Crystal record: Mg4S3Te (P3m1)

Mg4S3Te was modelled from Zn4S3Te (P3m1; itself made from ZnS by substitution) by replacing Zn by Mg.

Structure relaxed by PBEsol in the program VASP. Also run on that structure: G0W0@PBE (VASP) and the hybrid HSE06 (VASP). Relaxed separately: the machine-learned potential PET-MAD-S 1.6.

Computing times, on virtual CPUs of a shared server
Method | k-points | One run
PBEsol (VASP) | 7×7×2 | 46 s on 1 CPU
HSE06 (VASP) | 4×4×1 | 81 s on 1 CPU
G0W0@PBE (VASP) | 3×3×1 | 9.7 min on 12 CPUs
PET-MAD-S 1.6 | n/a | under 1 s on 1 CPU
One run is the wall time to compute the 8-atom cell from scratch, at fixed geometry with those k-points, plus any analysis of its bands, orbitals and charges, which differs between methods.

The G0W0@PBE gap is rough, as its k-mesh is coarse. Spin-orbit coupling is left out of the properties listed below, though the crystal holds Te. The formation energy's elemental references include the S8 molecule.

The crystal is trigonal (P3m1). Its primitive cell in fractional coordinates:
a, b, c = 4.155, 4.155, 13.311 Å; α, β, γ = 90°, 90°, 120°
S 0.6667 0.3333 0.4579
S 0.3333 0.6667 0.6911
S 0.6667 0.3333 0.9241
Mg 0.3333 0.6667 0.9726
Mg 0.6667 0.3333 0.2738
Mg 0.3333 0.6667 0.5073
Mg 0.6667 0.3333 0.7403
Te 0.3333 0.6667 0.1829

At 0 K, PBEsol finds no imaginary vibration at the zone centre.

Band gap (eV): PBEsol gives 1.31, G0W0@PBE gives 2.77, HSE06 gives 2.27
Formation energy (eV/atom): PBEsol gives −1.230, PET-MAD-S 1.6 gives −1.486
Volume per atom (Å³): PBEsol gives 24.88, PET-MAD-S 1.6 gives 25.10
Mean static permittivity: PBEsol gives 7.5
Bulk modulus (GPa): PBEsol gives 50, PET-MAD-S 1.6 gives 51
Harmonic-mean electron mass (m_e): PBEsol gives 0.242
Harmonic-mean hole mass (m_e): PBEsol gives 0.46

In PBEsol the gap is direct; the valence edge is mainly Te p; the conduction edge is mainly S s and Mg s.